Relaxed structures: K2Ca2SbBi

One point defect at a time was put into K2Ca2SbBi: K vacancy (next to 1 Sb); Sb-on-Bi antisite. The perfect cell has 24 atoms. Its lattice was held, and the atoms relaxed.

K2Ca2SbBi (P4mm), relaxed in r2SCAN+D4:
{"group": "P4mm", "cell": {"a": 5.339, "c": 8.32}, "sites": [["Bi", "1a", 0, 0, 0.4273], ["Ca", "2c", 0, 0.5, 0.6395], ["K", "1a", 0, 0, 0.0007], ["K", "1b", 0.5, 0.5, 0.2683], ["Sb", "1b", 0.5, 0.5, 0.8413]]}

A neutral K vacancy (next to 1 Sb) in K2Ca2SbBi (P4mm), 24-atom cell, spin-polarized, relaxed in r2SCAN:
{"group": "I4mm", "cell": {"a": 10.722, "c": 16.685}, "sites": [["Bi", "8c", 0.247, 0.247, 0.0355], ["Ca", "8d", 0, 0.2466, 0.4311], ["Ca", "8d", 0, 0.2526, 0.9305], ["K", "2a", 0, 0, 0.118], ["K", "4b", 0, 0.5, 0.1165], ["K", "8c", 0.2381, 0.2381, 0.7468], ["Sb", "2a", 0, 0, 0.3288], ["Sb", "2a", 0, 0, 0.8346], ["Sb", "4b", 0, 0.5, 0.3305]]}

A neutral K vacancy (next to 1 Sb) in K2Ca2SbBi (P4mm), 24-atom cell, spin-polarized, relaxed in PBEsol:
{"group": "I4mm", "cell": {"a": 10.604, "c": 16.547}, "sites": [["Bi", "8c", 0.2471, 0.2471, 0.0363], ["Ca", "8d", 0, 0.2467, 0.4311], ["Ca", "8d", 0, 0.2523, 0.9304], ["K", "2a", 0, 0, 0.1174], ["K", "4b", 0, 0.5, 0.116], ["K", "8c", 0.238, 0.238, 0.7473], ["Sb", "2a", 0, 0, 0.328], ["Sb", "2a", 0, 0, 0.8338], ["Sb", "4b", 0, 0.5, 0.3297]]}

A neutral Sb-on-Bi antisite in K2Ca2SbBi (P4mm), 24-atom cell, relaxed in r2SCAN:
{"group": "I4mm", "cell": {"a": 10.722, "c": 16.685}, "sites": [["Bi", "2a", 0, 0, 0.7859], ["Bi", "4b", 0, 0.5, 0.2861], ["Ca", "8d", 0, 0.2489, 0.1812], ["Ca", "8d", 0, 0.25, 0.6802], ["K", "2a", 0, 0, 0.4964], ["K", "2a", 0, 0, 0.9998], ["K", "4b", 0, 0.5, 0.0002], ["K", "8c", 0.2499, 0.2499, 0.3659], ["Sb", "2a", 0, 0, 0.2821], ["Sb", "8c", 0.2497, 0.2497, 0.0802]]}

A neutral Sb-on-Bi antisite in K2Ca2SbBi (P4mm), 24-atom cell, relaxed in PBEsol:
{"group": "I4mm", "cell": {"a": 10.604, "c": 16.547}, "sites": [["Bi", "2a", 0, 0, 0.7867], ["Bi", "4b", 0, 0.5, 0.2869], ["Ca", "8d", 0, 0.2488, 0.1811], ["Ca", "8d", 0, 0.2499, 0.68], ["K", "2a", 0, 0, 0.0003], ["K", "2a", 0, 0, 0.4967], ["K", "4b", 0, 0.5, 0.0008], ["K", "8c", 0.2498, 0.2498, 0.3655], ["Sb", "2a", 0, 0, 0.2827], ["Sb", "8c", 0.2497, 0.2497, 0.0795]]}

A neutral Sb-on-Bi antisite in K2Ca2SbBi (P4mm), 24-atom cell, relaxed in r2SCAN+D4:
{"group": "I4mm", "cell": {"a": 10.678, "c": 16.641}, "sites": [["Bi", "2a", 0, 0, 0.7865], ["Bi", "4b", 0, 0.5, 0.2867], ["Ca", "8d", 0, 0.2489, 0.1811], ["Ca", "8d", 0, 0.2499, 0.6802], ["K", "2a", 0, 0, 0.4965], ["K", "2a", 0, 0, 0.9999], ["K", "4b", 0, 0.5, 0.0003], ["K", "8c", 0.2497, 0.2497, 0.3658], ["Sb", "2a", 0, 0, 0.2827], ["Sb", "8c", 0.2497, 0.2497, 0.0796]]}
